Sr4In6O12Te (I-43m)

Sr4In6O12Te was derived from Sr4Al6O12Te (I-43m) by replacing Al by In.

Structure relaxed by HSE06 in our DFT code. Relaxed separately: r2SCAN (our DFT code) and the machine-learned potential MACE-MPA-0.

Computing times, on virtual CPUs of a shared Intel Xeon server
Method | k-points | One run
HSE06 (our DFT code) | 3×3×3 | 1.9 min on 4 CPUs
r2SCAN (our DFT code) | 3×3×3 | 1.7 min on 1 CPU
LAK (VASP) | 3×3×3 | not given
MGGAC (VASP) | 3×3×3 | not given
LC-ωPBE (our DFT code) | 2×2×2 | 2 min on 2 CPUs
MACE-MPA-0 | n/a | under 1 s on 1 CPU
One run is the wall time to compute the 23-atom cell from scratch, at fixed geometry with those k-points, plus any analysis of its bands, orbitals and charges, which differs between methods. Semilocal runs correct the energies, forces and stresses of LC-ωPBE (our DFT code) for a coarse k-mesh, and a single run's time leaves them out.

Spin-orbit coupling is left out of the properties listed below, though the crystal holds Te.

Property | Method and value
Band gap (eV) | HSE06 gives 2.13, r2SCAN gives 1.51
Formation energy (eV/atom) | HSE06 gives −1.873, r2SCAN gives −2.013, MACE-MPA-0 gives −1.980
Volume per atom (Å³) | HSE06 gives 23.29, r2SCAN gives 23.36, MACE-MPA-0 gives 24.06
Bulk modulus (GPa) | MACE-MPA-0 gives 54
Harmonic-mean electron mass (m_e) | r2SCAN gives 0.413

In HSE06 the gap is nearly direct. LC-ωPBE typically makes a semiconductor's gap 4.5 eV too wide. The hybrid LC-ωPBE in our DFT code disagrees on the band gap, giving 7.23 eV.

At 0 K, HSE06 finds no imaginary vibration at the zone centre.

The crystal is cubic (I-43m). Its primitive cell in fractional coordinates:
a, b, c = 8.861, 8.861, 8.861 Å; α, β, γ = 109.47°, 109.47°, 109.47°
O 0.2956 0.735 0.735
O 0 0.5605 0.265
O 0.7044 0.4395 0.4395
O 0 0.265 0.5605
O 0.5605 0.265 0
O 0.735 0.735 0.2956
O 0.265 0.5605 0
O 0.4395 0.4395 0.7044
O 0.5605 0 0.265
O 0.4395 0.7044 0.4395
O 0.265 0 0.5605
O 0.735 0.2956 0.735
In 0.75 0.25 0.5
In 0.25 0.5 0.75
In 0.25 0.75 0.5
In 0.75 0.5 0.25
In 0.5 0.25 0.75
In 0.5 0.75 0.25
Sr 0.3684 0 0
Sr 0 0.3684 0
Sr 0.6316 0.6316 0.6316
Sr 0 0 0.3684
Te 0 0 0